Monoclinic CoCu from first principles

CoCu was derived from NiCu (C2; itself made from Cu by substitution) by replacing Ni by Co.

We optimised the atoms and lattice with plane-wave PBEsol in VASP, keeping the symmetry. We then ran rSCAN (VASP) on the result. For comparison we relaxed it with the machine-learned potential SevenNet-0.

Computing times, on virtual CPUs of a shared Intel Xeon server
Method | k-points | One run
PBEsol (VASP) | 9×9×10 | 2.4 min on 16 CPUs
rSCAN (VASP) | 9×9×10 | 23 min on 16 CPUs
SevenNet-0 | n/a | under 1 s on 1 CPU
One run is the wall time to compute the 8-atom cell from scratch, at fixed geometry with those k-points, plus any analysis of its bands, orbitals and charges, which differs between methods.

The density of states is a broadened average over interpolated bands, and can be 20% or more from the value at the Fermi level itself. The spins were started parallel, and another order may lie lower.

Monoclinic, C2 (No. 5), with a = 8.635 Å, b = 4.951 Å, c = 4.339 Å, β = 110.3°
Co 2a (0, 0.989, 0), 2b (0, 0.763, 1/2), 4c (0.255, 0.246, 0.011)
Cu 2a (0, 0.493, 0), 2b (0, 0.256, 1/2), 4c (0.250, 0.004, 0.499)

Property | PBEsol | SevenNet-0 | rSCAN
Formation energy (eV/atom) | 0.148 | 0.144 | n/a
Spin moment per atom (μB) | 0.81 | n/a | 0.87
Volume per atom (Å³) | 10.88 | 11.43 | n/a
Bulk modulus (GPa) | n/a | 164 | n/a
Density of states at E_F (states/eV per atom) | 0.91 | n/a | 0.57

It has no band gap in PBEsol, and the states at the Fermi level are mainly Co d.

At 0 K, SevenNet-0 finds no imaginary vibration in a supercell of 64 atoms. In PBEsol it is unstable against its elements.